Relaxed structures: LaGaO3

A uniaxial stress strained LaGaO3 along [001]. Positive strain is tensile. Indices refer to the conventional cell of the ordered crystal (Imma). The atoms and the rest of the lattice relaxed, so that the only stress is the imposed one.

LaGaO3 (Imma), -1.5% uniaxial strain along [001], relaxed in PBE (VASP):
{"group": "Imma", "cell": {"a": 5.557, "b": 7.92, "c": 5.514}, "sites": [["Ga", "4b", 0, 0, 0.5], ["La", "4e", 0, 0.25, 0.0099], ["O", "4e", 0, 0.25, 0.5805], ["O", "8g", 0.25, 0.0456, 0.25]]}

LaGaO3 (Imma), -0.75% uniaxial strain along [001], relaxed in PBE (VASP):
{"group": "Imma", "cell": {"a": 5.55, "b": 7.891, "c": 5.556}, "sites": [["Ga", "4b", 0, 0, 0.5], ["La", "4e", 0, 0.25, 0.9907], ["O", "4e", 0, 0.25, 0.4183], ["O", "8g", 0.25, 0.0458, 0.75]]}

LaGaO3 (Imma), +0.75% uniaxial strain along [001], relaxed in PBE (VASP):
{"group": "Imma", "cell": {"a": 5.536, "b": 7.837, "c": 5.64}, "sites": [["Ga", "4b", 0, 0, 0.5], ["La", "4e", 0, 0.25, 0.9918], ["O", "4e", 0, 0.25, 0.4163], ["O", "8g", 0.25, 0.0462, 0.75]]}

LaGaO3 (Imma), +1.5% uniaxial strain along [001], relaxed in PBE (VASP):
{"group": "Imma", "cell": {"a": 5.53, "b": 7.811, "c": 5.682}, "sites": [["Ga", "4b", 0, 0, 0.5], ["La", "4e", 0, 0.25, 0.9922], ["O", "4e", 0, 0.25, 0.4154], ["O", "8g", 0.25, 0.0464, 0.75]]}

LaGaO3 (Imma), +1.5% uniaxial strain along [001], other dimensions held, relaxed in PBE (VASP):
{"group": "Imma", "cell": {"a": 5.543, "b": 7.863, "c": 5.682}, "sites": [["Ga", "4b", 0, 0, 0.5], ["La", "4e", 0, 0.25, 0.9915], ["O", "4e", 0, 0.25, 0.4149], ["O", "8g", 0.25, 0.047, 0.75]]}
